Orthorhombic ZnSnAs2 from first principles

ZnSnAs2 was built from ZnSnAs2 (I-42d) by rearranging the Zn and Sn atoms into a pattern of space group Amm2.

Method
The geometry is from r2SCAN (VASP, 450 eV cutoff) under symmetry constraints. Single-point runs followed with the hybrid HSE06 (VASP). Values from PBEsol (VASP) follow a separate relaxation.

Computing times, on virtual CPUs of a shared Intel Xeon server
Method | k-points | One run
r2SCAN (VASP) | 4×4×3 | not given
r2SCAN (GPAW) | 4×4×3 | 16 min on 8 CPUs
PBEsol (VASP) | 4×4×3 | not given
mBEEF (VASP) | 4×4×3 | not given
r2SCAN0 (VASP) | 2×2×2 | not given
HSE06 (VASP) | 2×2×2 | not given
One run is the wall time to compute the 16-atom cell from scratch, at fixed geometry with those k-points, plus any analysis of its bands, orbitals and charges, which differs between methods.

Structure
The crystal is orthorhombic (Amm2). Its primitive cell in fractional coordinates:
a, b, c = 7.18, 7.18, 8.34 Å; α, β, γ = 90°, 90°, 70.87°
Zn 0.5263 0.9927 0.25
Zn 0.9885 0.9885 0.0111
Zn 0.9927 0.5263 0.25
Zn 0.9885 0.9885 0.4889
Sn 0.9785 0.5069 0.75
Sn 0.5079 0.5079 0.4863
Sn 0.5069 0.9785 0.75
Sn 0.5079 0.5079 0.0137
As 0.3594 0.3594 0.25
As 0.8907 0.8907 0.75
As 0.357 0.8935 0.0158
As 0.8935 0.357 0.4842
As 0.8771 0.8771 0.25
As 0.3747 0.3747 0.75
As 0.357 0.8935 0.4842
As 0.8935 0.357 0.0158

Stability
At 0 K, the machine-learned potential PET-OMAD-S finds no imaginary vibration at the zone centre. In r2SCAN another ordering, of space group Fdd2, lies 48 meV/atom lower.

Properties
Method | Band gap (eV) | Formation energy (eV/atom) | Volume per atom (Å³)
r2SCAN | 0.04 | −0.215 | 25.39
HSE06 | 0.17 | n/a | n/a
PBEsol | 0.00 | −0.105 | 25.11

The r2SCAN gap is so narrow that the bands may be crossed or inverted. r2SCAN0 typically makes a semiconductor's gap 0.7 eV too wide. The hybrid r2SCAN0 in the program VASP disagrees on the band gap, giving 0.79 eV.

Experiment
A sample of this composition has been made, with a cell that fits I-42d (quoted by Martinez et al., 2015).